Relaxed structures: Fe2RhNi9

One point defect at a time was put into Fe2RhNi9: Ni vacancy (site 1 of 4); Rh vacancy. The perfect cell has 48 atoms. Its lattice was held, and the atoms relaxed.

Fe2RhNi9 (P4/mmm), spin-polarized, relaxed in PBEsol:
{"group": "P4/mmm", "cell": {"a": 3.514, "c": 10.559}, "sites": [["Fe", "2g", 0, 0, 0.3359], ["Ni", "1c", 0.5, 0.5, 0], ["Ni", "2e", 0, 0.5, 0.5], ["Ni", "2h", 0.5, 0.5, 0.3363], ["Ni", "4i", 0, 0.5, 0.173], ["Rh", "1a", 0, 0, 0]]}

A neutral Ni vacancy (site 1 of 4) in Fe2RhNi9 (P4/mmm), 48-atom cell, spin-polarized, relaxed in PBEsol:
{"group": "I4/mmm", "cell": {"a": 7.027, "c": 21.119}, "sites": [["Fe", "16m", 0.2491, 0.2491, 0.1677], ["Ni", "2a", 0, 0, 0], ["Ni", "4c", 0, 0.5, 0], ["Ni", "4e", 0, 0, 0.1674], ["Ni", "4e", 0, 0, 0.3319], ["Ni", "8g", 0, 0.5, 0.168], ["Ni", "16n", 0, 0.2501, 0.2501], ["Ni", "16n", 0, 0.2505, 0.4127], ["Ni", "16n", 0, 0.2506, 0.0854], ["Rh", "8h", 0.2392, 0.2392, 0.5]]}

A neutral Rh vacancy in Fe2RhNi9 (P4/mmm), 48-atom cell, spin-polarized, relaxed in PBEsol:
{"group": "I4/mmm", "cell": {"a": 7.027, "c": 21.119}, "sites": [["Fe", "4e", 0, 0, 0.1674], ["Fe", "4e", 0, 0, 0.3323], ["Fe", "8g", 0, 0.5, 0.1664], ["Ni", "8h", 0.2436, 0.2436, 0], ["Ni", "16m", 0.2495, 0.2495, 0.1676], ["Ni", "16n", 0, 0.2467, 0.0847], ["Ni", "16n", 0, 0.2503, 0.4141], ["Ni", "16n", 0, 0.2505, 0.25], ["Rh", "2b", 0, 0, 0.5], ["Rh", "4c", 0, 0.5, 0]]}
